Relaxed structures: NbSiC2

In NbSiC2, one C atom in 16 was replaced by B, N or P. All runs used one cell of 32 atoms, in which the atoms and the lattice relaxed.

B substituting for C in NbSiC2 (P-4m2), 1 in 16, relaxed in PBEsol (VASP):
{"group": "Fmm2", "cell": {"a": 12.785, "b": 12.865, "c": 9.596}, "sites": [["B", "4a", 0, 0, 0.2537], ["C", "4a", 0, 0, 0.7649], ["C", "8b", 0.25, 0.25, 0.2639], ["C", "8c", 0, 0.2443, 0.7639], ["C", "8d", 0.2467, 0, 0.7666], ["C", "16e", 0.1248, 0.1272, 0.9874], ["C", "16e", 0.1251, 0.1259, 0.4876], ["Nb", "8d", 0.1243, 0, 0.624], ["Nb", "8d", 0.1339, 0, 0.1194], ["Nb", "16e", 0.1247, 0.2491, 0.6258], ["Si", "8c", 0, 0.123, 0.877], ["Si", "8c", 0, 0.1303, 0.372], ["Si", "16e", 0.2496, 0.1248, 0.8763]]}

N substituting for C in NbSiC2 (P-4m2), 1 in 16, relaxed in PBEsol (VASP):
{"group": "Fmm2", "cell": {"a": 12.651, "b": 12.672, "c": 9.659}, "sites": [["C", "4a", 0, 0, 0.9965], ["C", "8b", 0.25, 0.25, 0.4882], ["C", "8c", 0, 0.239, 0.4871], ["C", "8d", 0.2442, 0, 0.4836], ["C", "16e", 0.1238, 0.1263, 0.771], ["C", "16e", 0.1276, 0.1252, 0.2587], ["N", "4a", 0, 0, 0.4613], ["Nb", "8c", 0, 0.1096, 0.6338], ["Nb", "8c", 0, 0.1345, 0.1233], ["Nb", "16e", 0.2439, 0.1233, 0.6241], ["Si", "8d", 0.1218, 0, 0.3646], ["Si", "8d", 0.1246, 0, 0.8803], ["Si", "16e", 0.1233, 0.2473, 0.3765]]}

P substituting for C in NbSiC2 (P-4m2), 1 in 16, relaxed in PBEsol (VASP):
{"group": "Fmm2", "cell": {"a": 12.774, "b": 12.906, "c": 9.724}, "sites": [["C", "4a", 0, 0, 0.7523], ["C", "8b", 0.25, 0.25, 0.2609], ["C", "8c", 0, 0.2473, 0.7687], ["C", "8d", 0.2463, 0, 0.2655], ["C", "16e", 0.1243, 0.1278, 0.9753], ["C", "16e", 0.1318, 0.1318, 0.4975], ["Nb", "8d", 0.1332, 0, 0.0985], ["Nb", "8d", 0.1336, 0, 0.6224], ["Nb", "16e", 0.1216, 0.2415, 0.1271], ["P", "4a", 0, 0, 0.2752], ["Si", "8c", 0, 0.1207, 0.8673], ["Si", "8c", 0, 0.1495, 0.4077], ["Si", "16e", 0.2486, 0.1241, 0.3728]]}
